Relaxed structures: Lu

In pure Lu, every Lu atom was replaced by Sc, Ti or Y. Each began in the structure of Lu, and the atoms and the lattice relaxed within its symmetry.

Lu (P63/mmc), relaxed in r2SCAN+rVV10 (VASP):
{"group": "P6_3/mmc", "cell": {"a": 3.498, "c": 5.416}, "sites": [["Lu", "2c", "1/3", "2/3", 0.25]]}

Sc (P63/mmc), relaxed in r2SCAN+rVV10 (VASP):
{"group": "P6_3/mmc", "cell": {"a": 3.323, "c": 5.175}, "sites": [["Sc", "2c", "1/3", "2/3", 0.25]]}

Y (P63/mmc), relaxed in PBEsol (VASP):
{"group": "P6_3/mmc", "cell": {"a": 3.595, "c": 5.575}, "sites": [["Y", "2c", "1/3", "2/3", 0.25]]}

Y (P63/mmc), relaxed in r2SCAN+rVV10 (VASP):
{"group": "P6_3/mmc", "cell": {"a": 3.672, "c": 5.665}, "sites": [["Y", "2c", "1/3", "2/3", 0.25]]}
